Relaxed structures: HfTiN2

In HfTiN2, every Ti atom was replaced by V or Cr. Each began in the structure of HfTiN2, and the atoms and the lattice relaxed within its symmetry.

HfCrN2 (P-6m2), held on the lattice of HfTiN2, spin-polarized, relaxed in PBEsol:
{"group": "P-6m2", "cell": {"a": 3.031, "c": 5.227}, "sites": [["Cr", "1a", 0, 0, 0], ["Hf", "1d", "1/3", "2/3", 0.5], ["N", "2i", "2/3", "1/3", 0.2352]]}
